Li7Ni2 (P-31m)

Li7Ni2 was derived from Pd7Au2 (P-31m) by replacing Pd by Li, then replacing Au by Ni.

r2SCAN: meta-GGA DFT (our DFT code), gave the structure
HSE06: hybrid DFT (our DFT code), relaxed for itself
PBEsol: plane-wave DFT (our DFT code), relaxed for itself
MACE-MPA-0: machine-learned potential, relaxed for itself

Computing times, on virtual CPUs of a shared AMD EPYC server
Method | k-points | One run
r2SCAN (our DFT code) | 8×8×5 | 27 s on 1 CPU
PBEsol (our DFT code) | 8×8×5 | 20 s on 1 CPU
MS2 (GPAW) | 8×8×5 | not given
HSE06 (our DFT code) | 8×8×5 | 47 s on 4 CPUs
MACE-MPA-0 | n/a | under 1 s on 1 CPU
PBEsol+DMFT (w2dynamics) | 8×8×6 | not given
One run is the wall time to compute the 9-atom cell from scratch, at fixed geometry with those k-points, plus any analysis of its bands, orbitals and charges, which differs between methods. DMFT's k-points and times are for primitive cells, which can have fewer atoms, and one run covers its bands and all the iterations of its loop.

The properties listed below are for a state with no moment on Ni. HSE06 tends to make a metal's bands too wide and its moments too large, so a GGA is often nearer to measurement. The density of states is a broadened average over interpolated bands, and can be 20% or more from the value at the Fermi level itself.

Method | Formation energy (eV/atom) | Volume per atom (Å³) | Density of states at E_F (states/eV per atom) | Highest phonon at Γ (cm⁻¹)
r2SCAN | 0.135 | 14.35 | 0.59 | n/a
HSE06 | 0.110 | 14.55 | 0.36 | 469
PBEsol | 0.107 | 14.00 | 0.62 | 476
MACE-MPA-0 | 0.074 | 14.76 | n/a | 401

It has no band gap in r2SCAN, and the states at the Fermi level are mainly Ni d and Li s. It has none in HSE06 either. Dynamical mean-field theory (PBEsol+DMFT in w2dynamics; U = 8.5 eV and J = 0.93 eV on Ni d) describes the paramagnet at 600 K. Such results depend on U and J. The paramagnet is a Fermi liquid. It has a mass enhancement of 1.5 and no large unscreened d moment.

At 0 K, r2SCAN finds a vibration that is very soft or unstable, though local-orbital LDA in the program SIESTA finds no imaginary vibration at the zone centre. In r2SCAN it is unstable against its elements.

{"space_group": "P-31m (No. 162)", "abc_angstrom": [4.7, 4.7, 6.752], "angles": [90, 90, 120], "sites": [["Li", "1a", 0, 0, 0], ["Li", "6k", 0, 0.3465, 0.3061], ["Ni", "2c", 0.3333, 0.6667, 0]]}